Relaxed structures: SnSiO4

In SnSiO4, one O atom in 16 (site 1 of 2) was replaced by N or P. All runs used one cell of 24 atoms, in which the atoms and the lattice relaxed.

N substituting for O (site 1 of 2) in SnSiO4 (C2221), 1 in 16, spin-polarized, relaxed in PBEsol (VASP):
24
Lattice="-0.0835 7.1251 -0.002 -6.9627 0.0844 0.0104 3.5132 -3.6066 7.5063" pbc="T T T"
Sn -5.614 0.167 0.033
N -3.578 1.9 0.401
O 0.072 5.707 0.463
O -1.353 3.821 1.578
Si -0.044 4.778 1.791
O -4.955 0.316 1.892
Si -3.582 1.205 2.023
O -5.65 3.947 2.019
O -2.237 0.295 2.148
O -0.176 5.564 3.236
O -3.616 2.206 3.299
Sn -1.172 -0.031 3.755
Sn -4.793 3.699 3.752
O -0.054 1.498 4.227
O -3.588 5.151 4.24
O 1.264 3.349 5.44
O -2.085 -0.225 5.465
Si -0.026 2.353 5.63
Si -3.434 -1.142 5.656
O 2.176 -0.322 5.813
O -1.39 3.235 5.817
O -3.33 -2.008 7.037
O 0.109 1.489 7.012
Sn 1.136 -0.112 7.453

P substituting for O (site 1 of 2) in SnSiO4 (C2221), 1 in 16, spin-polarized, relaxed in PBEsol (VASP):
24
Lattice="0.1625 7.4362 -0.1142 -7.3436 -0.1647 0.0675 3.523 -3.7515 7.5397" pbc="T T T"
Sn -5.996 -0.119 0.09
O 0.307 6.034 0.41
O -1.16 4.171 1.54
Si 0.18 5.08 1.724
O -5.138 0.188 1.839
O -5.824 3.974 1.971
Si -3.775 1.087 2.071
O -2.466 0.151 2.343
O -0.069 -1.558 3.272
O -3.917 2.107 3.33
Sn -5.063 3.64 3.736
Sn -1.323 -0.201 3.879
O -0.162 1.284 4.338
O -3.854 5.053 4.281
O 1.089 3.452 5.156
O -2.226 -0.793 5.488
Si -0.041 2.342 5.577
Si -3.689 -1.498 5.731
O -1.499 3.054 5.817
O 2.546 -0.164 5.893
O 0.367 1.675 7.01
O -3.65 -2.396 7.107
Sn 1.36 0.036 7.448
P -0.125 -1.909 7.495
